Cr3CAs (Cmcm)

The starting structure is Materials Project mp-1079324.

VASP relaxed the atoms and the lattice in PBE, with PBE PAW potentials (C, Cr_pv, As), a 520 eV cutoff, Gaussian smearing of 0.1 eV and 5×5×4 k-points along the computed cell's own vectors. The spins are collinear and spin–orbit coupling is left out, so no moment has an orbital part. An atom's moment is the part within a sphere round it, so the atoms' moments needn't add up to the cell's. In a test, such moments on V to Ni lay typically 0.2 to 0.4 μB from measured ordered moments. In a test, a search of spin orders like the one below ended with antiparallel spins for three in four known antiferromagnets, and with parallel ones for seven in eight ferromagnets.

Computing times, on virtual CPUs of a shared server
Method | k-points | Work | Runs | Total CPU time
PBE (VASP) | 5×5×4 | 1 cell of 20 atoms, relaxed | 11 | 7.2 h
A total includes any relaxation, mostly from another method's geometry, and further runs for band edges, spin states, other properties or references, whose cells and meshes can differ.

The PBE formation energy is against the pure elements, each relaxed by the same method, and has no fitted corrections. In a test on known compounds, such values lay typically 0.05 eV per atom from measured enthalpies, and over 0.18 in one case of ten. It doesn't show whether the crystal is stable against other compounds.

The crystal is orthorhombic (Cmcm). Its 20-atom cell in POSCAR format:
Cr3CAs
1.0
1.4785 -5.1244 0
5.914 0 0
0 0 7.4833
C Cr As
4 12 4
Direct
0 0 0.5
0 0 0
0 0.5 0.5
0 0.5 0
0.2475 0.1881 0.4492
0.7525 0.3119 0.5508
0.2475 0.1881 0.0508
0.7525 0.3119 0.9492
0.9227 0.0193 0.25
0.0773 0.4807 0.75
0.2475 0.6881 0.4492
0.7525 0.8119 0.5508
0.2475 0.6881 0.0508
0.7525 0.8119 0.9492
0.9227 0.5193 0.25
0.0773 0.9807 0.75
0.5236 0.3691 0.25
0.4764 0.1309 0.75
0.5236 0.8691 0.25
0.4764 0.6309 0.75

Spin moments in μB, in the same order of atoms:
PBE: 0.00 0.00 0.00 0.00 −0.05 −0.05 −0.05 −0.05 1.22 1.22 0.05 0.05 0.05 0.05 −1.22 −1.22 0.00 0.00 0.00 0.00

Property | Method and value
Net spin moment of the 20-atom cell | PBE gives 0.00 μB
Formation energy | PBE gives −0.087 eV/atom
Volume | PBE gives 11.34 Å³ per atom

In PBE the state given has antiparallel spins that cancel, and no gap or one of under 0.1 eV. Its spins started with sizes of 3 μB on some of the Cr. The cell was doubled to hold this order. The crystal was first relaxed from a start with parallel spins, and two other patterns of signs were then tried at that geometry. The lower lay 12 meV per atom of Cr below the first state, so it was relaxed in its turn and is the one given. The first had parallel spins, with a net moment of 4.51 μB for this cell. An order that wasn't tried may lie lower. The relaxation kept the symmetry of the atoms and their starting spins. Any distortions of under 0.02 Å were then averaged out.